Crystal record: Ba3Sn2Te7 (I4/mmm)

Ba3Sn2Te7 was derived from Ba3Zr2Te7 (I4/mmm; itself made from Ba3Zr2S7 by substitution) by replacing Zr by Sn.

Method
The DFT code relaxed the cell in PBEsol, with the DFT code's soft PAW datasets, plane waves to 420 eV, Gaussian smearing of 0.1 eV. A copy was also relaxed with the machine-learned potential PET-MAD-S 1.6 and r2SCAN+D3(BJ)-ATM.

Computing times, on virtual CPUs of a shared Intel Xeon (Granite Rapids) server
Method | k-points | One run
PBEsol | 5×5×5 | 40 s on 1 CPU
r2SCAN+D3(BJ)-ATM | 5×5×5 | 2.2 min on 1 CPU
PET-MAD-S 1.6 | n/a | under 1 s on 1 CPU
One run is the wall time to compute the 12-atom cell from scratch, at fixed geometry with those k-points, plus any analysis of its bands, orbitals and charges, which differs between methods.

A machine-learned potential finds that this structure, once disturbed, distorts and gains at least 70 meV per atom. The density of states is a broadened average over interpolated bands, and can be 20% or more from the value at the Fermi level itself. The orbitals' densities at the program's own Fermi level add up to more than the PBEsol density of states. Two such values in three are over 10% too low, and some by half. A review of the runs doubts the density of states, as the average over energy may be centred away from the program's own Fermi level.

Structure
The crystal is tetragonal (I4/mmm). Its primitive cell in POSCAR format:
Ba3Sn2Te7
1.0
0 -5.5732 0
-5.5732 0 0
2.7866 -2.7866 -13.987
Sn Te Ba
2 7 3
Direct
0.388 0.612 0.2239
0.612 0.388 0.7761
0.583 0.917 0.834
0.083 0.417 0.834
0.5 0.5 0
0.2902 0.7098 0.4196
0.417 0.083 0.166
0.917 0.583 0.166
0.7098 0.2902 0.5804
0.1677 0.8323 0.6645
0.8323 0.1677 0.3355
0 0 0

Stability
At 0 K, PET-MAD-S 1.6 finds it unstable, with imaginary vibration at the zone centre (down to 32i cm⁻¹).

Properties
Method | Formation energy (eV/atom) | Volume per atom (Å³) | Density of states within 0.4 eV of E_F (states/eV per atom)
PBEsol | −0.848 | 36.20 | 0.35
PET-MAD-S 1.6 | −1.032 | 37.73 | n/a
r2SCAN+D3(BJ)-ATM | −1.013 | 37.46 | 0.30

It has no band gap in PBEsol, and the states at the Fermi level are mainly Te p.